Relaxed structures: Ba3Sr3Sn2O2

In Ba3Sr3Sn2O2, a fraction x of the Sn atoms was replaced by Ge. Every composition used one cell of 10 atoms with 2 of these sites, and the atoms and the lattice relaxed.

Ba3Sr3Sn2O2 (R-3m), relaxed in r2SCAN (VASP):
{"group": "R-3m", "cell": {"a": 7.5, "c": 18.461}, "sites": [["Ba", "9d", 0, 0.5, 0.5], ["O", "6c", 0, 0, 0.2581], ["Sn", "3a", 0, 0, 0], ["Sn", "3b", 0, 0, 0.5], ["Sr", "9e", 0, 0.5, 0]]}

Ba3Sr3Sn2O2 (R-3m), relaxed in PBEsol (GPAW):
{"group": "R-3m", "cell": {"a": 7.428, "c": 18.286}, "sites": [["Ba", "9d", 0, 0.5, 0.5], ["O", "6c", 0, 0, 0.2592], ["Sn", "3a", 0, 0, 0], ["Sn", "3b", 0, 0, 0.5], ["Sr", "9e", 0, 0.5, 0]]}

Ba3Sr3Sn2O2 (R-3m), relaxed in AM05 (VASP):
{"group": "R-3m", "cell": {"a": 7.441, "c": 18.311}, "sites": [["Ba", "9d", 0, 0.5, 0.5], ["O", "6c", 0, 0, 0.2578], ["Sn", "3a", 0, 0, 0], ["Sn", "3b", 0, 0, 0.5], ["Sr", "9e", 0, 0.5, 0]]}

Ba3Sr3Sn2O2 (R-3m), relaxed in LAK (VASP):
{"group": "R-3m", "cell": {"a": 7.588, "c": 18.673}, "sites": [["Ba", "9d", 0, 0.5, 0.5], ["O", "6c", 0, 0, 0.2585], ["Sn", "3a", 0, 0, 0], ["Sn", "3b", 0, 0, 0.5], ["Sr", "9e", 0, 0.5, 0]]}

Ba3Sr3Sn2O2 (R-3m), relaxed in OFR2 (VASP):
{"group": "R-3m", "cell": {"a": 7.423, "c": 18.274}, "sites": [["Ba", "9d", 0, 0.5, 0.5], ["O", "6c", 0, 0, 0.2577], ["Sn", "3a", 0, 0, 0], ["Sn", "3b", 0, 0, 0.5], ["Sr", "9e", 0, 0.5, 0]]}

Ba3Sr3Sn2O2 (R-3m), relaxed in vdW-DF2 (SIESTA):
{"group": "R-3m", "cell": {"a": 7.686, "c": 18.903}, "sites": [["Ba", "9d", 0, 0.5, 0.5], ["O", "6c", 0, 0, 0.2588], ["Sn", "3a", 0, 0, 0], ["Sn", "3b", 0, 0, 0.5], ["Sr", "9e", 0, 0.5, 0]]}

Ba3Sr3SnGeO2 (R-3m), unstable to distortion according to a learned potential, relaxed in PBEsol (GPAW):
{"group": "R-3m", "cell": {"a": 7.383, "c": 18.075}, "sites": [["Ba", "9d", 0, 0.5, 0.5], ["Ge", "3a", 0, 0, 0], ["O", "6c", 0, 0, 0.2593], ["Sn", "3b", 0, 0, 0.5], ["Sr", "9e", 0, 0.5, 0]]}

Ba3Sr3SnGeO2 (R-3m), unstable to distortion according to a learned potential, relaxed in AM05 (VASP):
{"group": "R-3m", "cell": {"a": 7.392, "c": 18.094}, "sites": [["Ba", "9d", 0, 0.5, 0.5], ["Ge", "3a", 0, 0, 0], ["O", "6c", 0, 0, 0.2579], ["Sn", "3b", 0, 0, 0.5], ["Sr", "9e", 0, 0.5, 0]]}

Ba3Sr3SnGeO2 (R-3m), unstable to distortion according to a learned potential, relaxed in LAK (VASP):
{"group": "R-3m", "cell": {"a": 7.533, "c": 18.421}, "sites": [["Ba", "9d", 0, 0.5, 0.5], ["Ge", "3a", 0, 0, 0], ["O", "6c", 0, 0, 0.2585], ["Sn", "3b", 0, 0, 0.5], ["Sr", "9e", 0, 0.5, 0]]}

Ba3Sr3SnGeO2 (R-3m), unstable to distortion according to a learned potential, relaxed in OFR2 (VASP):
{"group": "R-3m", "cell": {"a": 7.37, "c": 18.046}, "sites": [["Ba", "9d", 0, 0.5, 0.5], ["Ge", "3a", 0, 0, 0], ["O", "6c", 0, 0, 0.2579], ["Sn", "3b", 0, 0, 0.5], ["Sr", "9e", 0, 0.5, 0]]}

Ba3Sr3SnGeO2 (R-3m), unstable to distortion according to a learned potential, relaxed in vdW-DF2 (SIESTA):
{"group": "R-3m", "cell": {"a": 7.641, "c": 18.689}, "sites": [["Ba", "9d", 0, 0.5, 0.5], ["Ge", "3a", 0, 0, 0], ["O", "6c", 0, 0, 0.2589], ["Sn", "3b", 0, 0, 0.5], ["Sr", "9e", 0, 0.5, 0]]}

Ba3Sr3Ge2O2 (R-3m), unstable to distortion according to a learned potential, relaxed in PBEsol (GPAW):
{"group": "R-3m", "cell": {"a": 7.304, "c": 17.994}, "sites": [["Ba", "9d", 0, 0.5, 0.5], ["Ge", "3a", 0, 0, 0], ["Ge", "3b", 0, 0, 0.5], ["O", "6c", 0, 0, 0.2594], ["Sr", "9e", 0, 0.5, 0]]}

Ba3Sr3Ge2O2 (R-3m), unstable to distortion according to a learned potential, relaxed in AM05 (VASP):
{"group": "R-3m", "cell": {"a": 7.31, "c": 18.002}, "sites": [["Ba", "9d", 0, 0.5, 0.5], ["Ge", "3a", 0, 0, 0], ["Ge", "3b", 0, 0, 0.5], ["O", "6c", 0, 0, 0.258], ["Sr", "9e", 0, 0.5, 0]]}

Ba3Sr3Ge2O2 (R-3m), unstable to distortion according to a learned potential, relaxed in OFR2 (VASP):
{"group": "R-3m", "cell": {"a": 7.285, "c": 17.953}, "sites": [["Ba", "9d", 0, 0.5, 0.5], ["Ge", "3a", 0, 0, 0], ["Ge", "3b", 0, 0, 0.5], ["O", "6c", 0, 0, 0.258], ["Sr", "9e", 0, 0.5, 0]]}

Ba3Sr3Ge2O2 (R-3m), unstable to distortion according to a learned potential, relaxed in vdW-DF2 (SIESTA):
{"group": "R-3m", "cell": {"a": 7.564, "c": 18.611}, "sites": [["Ba", "9d", 0, 0.5, 0.5], ["Ge", "3a", 0, 0, 0], ["Ge", "3b", 0, 0, 0.5], ["O", "6c", 0, 0, 0.259], ["Sr", "9e", 0, 0.5, 0]]}
